Relaxed structures: InVO4

In InVO4, one In atom in 4 was replaced by Al, Zr or Hg. All runs used one cell of 24 atoms, in which the atoms and the lattice relaxed.

InVO4 (P2/c), relaxed in r2SCAN+rVV10:
{"group": "P2/c", "cell": {"a": 4.729, "b": 5.601, "c": 4.931, "beta": 92.29}, "sites": [["In", "2e", 0, 0.2015, 0.75], ["O", "4g", 0.2514, 0.1218, 0.111], ["O", "4g", 0.2889, 0.4043, 0.5432], ["V", "2f", 0.5, 0.3186, 0.25]]}

Al substituting for In in InVO4 (P2/c), 1 in 4, relaxed in r2SCAN:
24
Lattice="-4.436 0 -4.9246 4.8028 0 -4.8533 4.6194 -5.5843 0.0357" pbc="T T T"
V 2.631 -3.796 -8.538
In 0.319 -1.077 -8.444
O 3.794 -4.798 -7.691
O 3.539 -2.177 -7.568
O 1.552 -3.298 -7.141
O 1.39 -0.624 -6.67
Al 4.849 -4.528 -6.076
V 2.583 -1.793 -6.101
O -0.931 -0.624 -5.552
O 3.674 -0.702 -5.332
O 3.568 -3.472 -5.192
O -1.094 -3.298 -5.081
O 1.552 -2.314 -4.643
O 6.158 -2.177 -4.584
O 5.904 -4.798 -4.46
O 1.317 -4.929 -4.328
In 0.139 -1.077 -3.779
V 2.447 -3.809 -3.649
O 3.577 -4.929 -2.97
O 3.343 -2.314 -2.655
O 1.327 -3.472 -2.106
O 1.22 -0.702 -1.966
In 4.665 -4.509 -1.187
V 2.311 -1.793 -1.197

Al substituting for In in InVO4 (P2/c), 1 in 4, relaxed in PBEsol:
24
Lattice="-4.4341 0 -4.9178 4.7986 0 -4.8446 4.6164 -5.5806 0.0366" pbc="T T T"
V 2.627 -3.789 -8.524
In 0.321 -1.075 -8.427
O 3.792 -4.79 -7.681
O 3.532 -2.184 -7.562
O 1.553 -3.288 -7.12
O 1.387 -0.618 -6.648
Al 4.844 -4.53 -6.065
V 2.579 -1.8 -6.089
O -0.931 -0.618 -5.555
O 3.673 -0.705 -5.324
O 3.554 -3.464 -5.186
O -1.097 -3.288 -5.083
O 1.548 -2.317 -4.63
O 6.157 -2.184 -4.568
O 5.896 -4.79 -4.449
O 1.312 -4.928 -4.316
In 0.134 -1.075 -3.776
V 2.445 -3.8 -3.643
O 3.578 -4.928 -2.969
O 3.341 -2.317 -2.655
O 1.336 -3.464 -2.1
O 1.217 -0.705 -1.961
In 4.662 -4.509 -1.184
V 2.311 -1.8 -1.196

Al substituting for In in InVO4 (P2/c), 1 in 4, relaxed in r2SCAN+rVV10:
24
Lattice="-4.4221 0 -4.9122 4.7958 0 -4.8483 4.609 -5.5592 0.0319" pbc="T T T"
V 2.631 -3.78 -8.524
In 0.326 -1.076 -8.426
O 3.792 -4.782 -7.68
O 3.54 -2.17 -7.555
O 1.549 -3.276 -7.133
O 1.392 -0.614 -6.656
Al 4.843 -4.515 -6.068
V 2.585 -1.786 -6.091
O -0.925 -0.614 -5.544
O 3.67 -0.691 -5.322
O 3.566 -3.451 -5.186
O -1.082 -3.276 -5.067
O 1.55 -2.309 -4.638
O 6.145 -2.17 -4.582
O 5.893 -4.782 -4.456
O 1.317 -4.915 -4.321
In 0.141 -1.076 -3.775
V 2.445 -3.794 -3.644
O 3.572 -4.915 -2.968
O 3.339 -2.309 -2.65
O 1.323 -3.451 -2.103
O 1.219 -0.691 -1.967
In 4.656 -4.485 -1.188
V 2.304 -1.786 -1.198

Zr substituting for In in InVO4 (P2/c), 1 in 4, spin-polarized, relaxed in r2SCAN:
24
Lattice="-4.4876 0 -4.9136 5.0293 0 -4.9962 4.7584 -5.5435 -0.0413" pbc="T T T"
V 2.853 -3.759 -8.692
In 0.466 -1.135 -8.675
O 4.087 -4.907 -7.961
O 3.865 -2.301 -7.601
O 1.745 -3.268 -7.24
O 1.556 -0.615 -6.882
Zr 5.097 -4.284 -6.235
V 2.669 -1.759 -6.213
O 3.846 -0.675 -5.539
O -0.879 -0.615 -5.505
O 3.683 -3.335 -5.155
O -1.068 -3.268 -5.148
O 6.329 -2.301 -4.869
O 1.64 -2.248 -4.77
O 6.107 -4.907 -4.508
O 1.464 -4.896 -4.447
V 2.582 -3.8 -3.737
In 0.211 -1.135 -3.713
O 3.7 -4.896 -3.027
O 3.525 -2.248 -2.703
O 1.482 -3.335 -2.319
O 1.319 -0.675 -1.935
In 4.826 -4.402 -1.28
V 2.495 -1.759 -1.261

Zr substituting for In in InVO4 (P2/c), 1 in 4, spin-polarized, relaxed in PBEsol:
24
Lattice="-4.4626 0 -4.8851 5.0451 0 -5.0073 4.7538 -5.5126 -0.0611" pbc="T T T"
V 2.887 -3.75 -8.686
In 0.533 -1.151 -8.65
O 4.059 -4.858 -7.955
O 3.903 -2.316 -7.58
O 1.776 -3.237 -7.273
O 1.565 -0.586 -6.847
Zr 5.118 -4.228 -6.244
V 2.694 -1.747 -6.191
O 3.871 -0.659 -5.523
O -0.837 -0.586 -5.519
O 3.688 -3.314 -5.173
O -1.048 -3.237 -5.092
O 6.333 -2.316 -4.907
O 1.645 -2.249 -4.768
O 6.177 -4.858 -4.533
O 1.451 -4.891 -4.426
V 2.595 -3.776 -3.74
In 0.195 -1.151 -3.715
O 3.74 -4.891 -3.055
O 3.546 -2.249 -2.713
O 1.502 -3.314 -2.307
O 1.319 -0.659 -1.958
In 4.827 -4.378 -1.298
V 2.497 -1.747 -1.29

Zr substituting for In in InVO4 (P2/c), 1 in 4, spin-polarized, relaxed in r2SCAN+rVV10:
24
Lattice="-4.4669 0 -4.8885 5.0404 0 -5.002 4.7536 -5.4969 -0.0568" pbc="T T T"
V 2.879 -3.74 -8.682
In 0.503 -1.144 -8.655
O 4.104 -4.875 -7.958
O 3.901 -2.298 -7.57
O 1.757 -3.226 -7.25
O 1.578 -0.591 -6.87
Zr 5.112 -4.229 -6.238
V 2.688 -1.738 -6.2
O 3.859 -0.651 -5.531
O -0.861 -0.591 -5.493
O 3.692 -3.299 -5.144
O -1.04 -3.226 -5.113
O 6.323 -2.298 -4.906
O 1.644 -2.236 -4.775
O 6.12 -4.875 -4.519
O 1.474 -4.876 -4.443
V 2.592 -3.778 -3.737
In 0.213 -1.144 -3.708
O 3.71 -4.876 -3.032
O 3.539 -2.236 -2.7
O 1.491 -3.299 -2.331
O 1.325 -0.651 -1.944
In 4.825 -4.349 -1.293
V 2.496 -1.738 -1.275

Hg substituting for In in InVO4 (P2/c), 1 in 4, spin-polarized, relaxed in r2SCAN:
24
Lattice="-4.5449 0 -4.9678 4.9866 0 -4.9553 4.7657 -5.69 0.0062" pbc="T T T"
V 2.769 -3.837 -8.68
In 0.366 -1.135 -8.71
O 3.905 -4.991 -8.036
O 3.738 -2.307 -7.665
O 1.728 -3.414 -7.199
O 1.545 -0.771 -6.958
Hg 5.042 -4.517 -6.196
V 2.657 -1.816 -6.22
O 3.814 -0.703 -5.526
O -0.993 -0.771 -5.445
O -1.175 -3.414 -5.204
O 3.562 -3.351 -5.124
O 1.579 -2.276 -4.765
O 6.346 -2.307 -4.726
O 1.384 -4.98 -4.412
O 6.179 -4.991 -4.356
V 2.548 -3.893 -3.718
In 0.186 -1.135 -3.693
O 3.713 -4.98 -3.024
O 3.518 -2.276 -2.671
O 1.535 -3.351 -2.312
O 1.283 -0.703 -1.91
In 4.821 -4.544 -1.234
V 2.44 -1.816 -1.216

Hg substituting for In in InVO4 (P2/c), 1 in 4, spin-polarized, relaxed in PBEsol:
24
Lattice="-4.5369 0 -4.9501 4.9765 0 -4.9365 4.7567 -5.6875 0.0068" pbc="T T T"
In 0.369 -1.131 -8.677
V 2.763 -3.817 -8.647
O 3.893 -4.982 -7.994
O 3.722 -2.31 -7.642
O 1.719 -3.4 -7.171
O 1.533 -0.773 -6.922
Hg 5.031 -4.536 -6.172
V 2.651 -1.827 -6.184
O 3.808 -0.702 -5.506
O -0.984 -0.773 -5.437
O -1.169 -3.4 -5.188
O 3.552 -3.354 -5.127
O 1.583 -2.283 -4.727
O 6.341 -2.31 -4.703
O 1.376 -4.976 -4.389
O 6.17 -4.982 -4.351
V 2.543 -3.881 -3.704
In 0.18 -1.131 -3.682
O 3.71 -4.976 -3.019
O 3.503 -2.283 -2.681
O 1.535 -3.354 -2.281
O 1.278 -0.702 -1.902
In 4.812 -4.543 -1.229
V 2.435 -1.827 -1.224

Hg substituting for In in InVO4 (P2/c), 1 in 4, spin-polarized, relaxed in r2SCAN+rVV10:
24
Lattice="-4.5293 0 -4.9525 4.9775 0 -4.9473 4.7534 -5.6554 0.0026" pbc="T T T"
V 2.769 -3.814 -8.661
In 0.371 -1.133 -8.691
O 3.9 -4.972 -8.019
O 3.736 -2.297 -7.648
O 1.724 -3.387 -7.187
O 1.544 -0.753 -6.943
Hg 5.034 -4.497 -6.185
V 2.655 -1.804 -6.206
O 3.808 -0.688 -5.517
O -0.984 -0.753 -5.432
O -1.164 -3.387 -5.188
O 3.567 -3.325 -5.114
O 1.576 -2.27 -4.757
O 6.331 -2.297 -4.722
O 1.384 -4.958 -4.403
O 6.167 -4.972 -4.351
V 2.545 -3.869 -3.711
In 0.19 -1.133 -3.684
O 3.705 -4.958 -3.02
O 3.513 -2.27 -2.665
O 1.523 -3.325 -2.308
O 1.281 -0.688 -1.905
In 4.809 -4.512 -1.235
V 2.435 -1.804 -1.216
